Relaxed structures: SnGe10Si

One point defect at a time was put into SnGe10Si: Ge vacancy (site 7 of 10); Ge vacancy (site 10 of 10); Ge interstitial. The perfect cell has 24 atoms. Its lattice was held, and the atoms relaxed.

SnGe10Si (Pm), relaxed in LDA (GPAW):
{"group": "Pm", "cell": {"a": 6.962, "b": 4.018, "c": 9.837, "beta": 90.03}, "sites": [["Ge", "1a", 0.3201, 0, 0.3427], ["Ge", "1a", 0.3305, 0, 0.5898], ["Ge", "1a", 0.6709, 0, 0.9087], ["Ge", "1a", 0.6729, 0, 0.6597], ["Ge", "1a", 0.9991, 0, 0.2524], ["Ge", "1a", 0.9996, 0, 0.0024], ["Ge", "1b", 0.1599, 0.5, 0.6696], ["Ge", "1b", 0.1632, 0.5, 0.9173], ["Ge", "1b", 0.501, 0.5, 0.9856], ["Ge", "1b", 0.8457, 0.5, 0.3403], ["Si", "1b", 0.836, 0.5, 0.5828], ["Sn", "1b", 0.501, 0.5, 0.2487]]}

A neutral Ge vacancy (site 7 of 10) in SnGe10Si (Pm), 24-atom cell, relaxed in LDA (GPAW):
23
Lattice="0 -8.0358 0 6.9618 -4.0179 -0.0016 -0.0022 4.0179 9.8375" pbc="T T T"
Ge 3.472 -2.009 0.031
Ge 5.834 -10.045 0.695
Ge 2.338 -7.994 0.692
Ge 5.741 -6.027 0.705
Ge 2.338 -4.059 0.692
Ge 5.847 -10.045 3.148
Ge 2.302 -8.014 3.192
Ge 5.769 -6.027 3.241
Ge 2.302 -4.04 3.192
Si 1.148 -6.027 4
Si 1.154 -2.009 3.981
Ge 4.63 -8.098 4.056
Ge 4.63 -3.955 4.056
Ge 1.148 -6.027 6.406
Ge 1.103 -2.009 6.44
Ge 4.629 -3.71 6.549
Ge 4.629 -0.308 6.549
Sn 3.576 -6.027 7.276
Ge 0.003 -4.056 7.285
Ge 0.003 0.038 7.285
Sn 3.486 -2.009 9.076
Ge 0.018 -4.058 9.754
Ge 0.018 0.04 9.754

A neutral Ge vacancy (site 10 of 10) in SnGe10Si (Pm), 24-atom cell, relaxed in LDA (GPAW):
23
Lattice="0 -8.0358 0 6.9618 -4.0179 -0.0016 -0.0022 4.0179 9.8375" pbc="T T T"
Ge 0.075 -7.98 0.042
Ge 0.075 -4.074 0.042
Ge 3.562 -6.027 0.139
Ge 2.405 -8.071 0.839
Ge 5.922 -6.027 0.817
Ge 2.405 -3.983 0.839
Ge 5.79 -10.045 0.876
Ge 2.422 -8.062 3.324
Ge 5.955 -6.027 3.263
Ge 2.422 -3.991 3.324
Ge 5.921 -10.045 3.408
Si 1.316 -6.027 4.086
Si 1.252 -2.009 4.135
Ge 4.758 -7.987 4.163
Ge 4.758 -4.066 4.163
Ge 1.22 -2.009 6.549
Ge 4.676 -7.676 6.632
Ge 4.676 -4.378 6.632
Sn 1.614 -6.027 6.732
Ge 0.056 -3.952 7.417
Sn 3.67 -2.009 7.374
Ge 0.056 -0.066 7.417
Ge 3.516 -6.027 9.658

A neutral Ge interstitial in SnGe10Si (Pm), 24-atom cell, relaxed in LDA (GPAW):
25
Lattice="0 -8.0358 0 6.9618 -4.0179 -0.0016 -0.0022 4.0179 9.8375" pbc="T T T"
Ge 3.475 -6.131 0.204
Ge 5.857 -10.077 0.714
Ge 2.309 -8.184 0.928
Ge 5.844 -6.045 0.852
Ge 2.315 -4.034 0.942
Ge 5.902 -10.053 3.122
Ge 5.871 -5.978 3.308
Ge 2.288 -4.033 3.39
Ge 2.305 -0.037 3.369
Ge 4.716 -8.052 3.914
Ge 4.668 -3.937 4.033
Si 1.159 -6.057 4.091
Si 1.173 -2.025 4.146
Ge 4.75 -3.069 6.331
Ge 4.927 -0.559 6.259
Ge 1.4 -6.098 6.472
Ge 0.882 -2.034 6.513
Sn 4.077 -5.882 7.08
Ge 6.85 -3.896 7.323
Ge 0.093 -4.198 7.356
Ge 2.801 -3.43 7.846
Sn 2.78 -0.517 7.832
Ge 0.025 -0.003 9.805
Ge 3.526 1.933 9.788
Ge 0.032 3.96 9.807
